Relaxed structures: Li2H2SeO5

The amount of N in Li2H2SeO5 was varied, by putting it in place of one O atom (site 3 of 5) in cells of 40 and 20 atoms. In each cell the atoms and the lattice relaxed.

Li2H2SeO5 (P21), relaxed in PBEsol (VASP):
{"group": "P2_1", "cell": {"a": 5.624, "b": 4.941, "c": 8.448, "beta": 106.9}, "sites": [["H", "2a", 0.01, 0.2991, 0.9587], ["H", "2a", 0.0384, 0.0451, 0.1748], ["Li", "2a", 0.3124, 0.3885, 0.4946], ["Li", "2a", 0.4338, 0.9033, 0.1031], ["O", "2a", 0.012, 0.2993, 0.3229], ["O", "2a", 0.0867, 0.9666, 0.0801], ["O", "2a", 0.3179, 0.2248, 0.7097], ["O", "2a", 0.3909, 0.7612, 0.5612], ["O", "2a", 0.4474, 0.7701, 0.8912], ["Se", "2a", 0.2821, 0.8899, 0.7086]]}

N substituting for O (site 3 of 5) in Li2H2SeO5 (P21), 5% N, spin-polarized, relaxed in PBEsol (VASP):
40
Lattice="-5.6192 4.9683 0.0021 -5.618 -4.967 0.0085 3.1157 -0.0055 8.1273" pbc="T T T"
H -5.776 -1.015 0.349
H -5.811 4.017 0.367
O -5.34 -0.176 0.652
O -5.367 4.844 0.682
Li -3.44 -0.493 0.834
Li -9.097 -0.431 0.916
O -2.782 1.315 0.903
O -8.403 1.359 0.887
H -5.841 0.206 1.422
H -0.253 0.267 1.444
O -8.154 -1.38 2.376
O -2.508 -1.372 2.362
Se -7.927 1.942 2.37
Se -2.317 1.935 2.372
O -6.353 1.489 2.627
O -0.733 1.512 2.627
O -3.292 -3.676 3.546
O -3.278 1.292 3.568
Li -5.09 -3.022 4.033
Li -5.079 1.916 4.016
Li -8.648 -0.554 4.106
Li -3.023 -0.555 4.09
O -4.842 -1.151 4.504
O -4.823 3.762 4.564
O -7.377 -0.979 5.504
O -1.762 -1.017 5.489
Se -0.186 -0.564 5.744
Se -5.786 -0.545 5.748
O -5.548 1.115 5.746
O 0.019 1.09 5.748
H -2.269 -2.273 6.713
H -2.284 2.703 6.723
O 0.287 -1.138 7.232
Li -4.654 -3.073 7.307
N -5.403 -1.224 7.299
Li -4.689 2.011 7.295
O -2.771 -2.652 7.485
O -2.787 2.324 7.491
H -2.321 -3.473 7.814
H -2.339 1.497 7.804

N substituting for O (site 3 of 5) in Li2H2SeO5 (P21), 10% N, spin-polarized, relaxed in PBEsol (VASP):
20
Lattice="0.0028 -4.9958 0.0062 -5.6053 0.0032 0.0215 2.5203 0.0086 -8.1926" pbc="T T T"
H 2.327 -0.97 -7.81
O -2.844 -0.13 -7.489
O -0.255 -3.644 -7.274
Li -0.95 -0.437 -7.273
H -3.341 -4.737 -6.713
Se 0.212 -3.033 -5.8
O -0.006 -1.381 -5.801
O -3.812 -3.46 -5.529
O -0.755 -3.688 -4.613
Li -2.546 -3.038 -4.127
Li -0.514 -0.544 -4.081
O -2.318 -1.166 -3.647
O 0.748 -0.991 -2.669
O -3.016 -3.887 -2.412
Se -3.265 -0.551 -2.409
H 0.237 -2.291 -1.411
Li -2.156 -3.067 -0.823
N -2.889 -1.211 -0.846
O -0.263 -2.661 -0.638
H -5.419 -3.479 -0.29
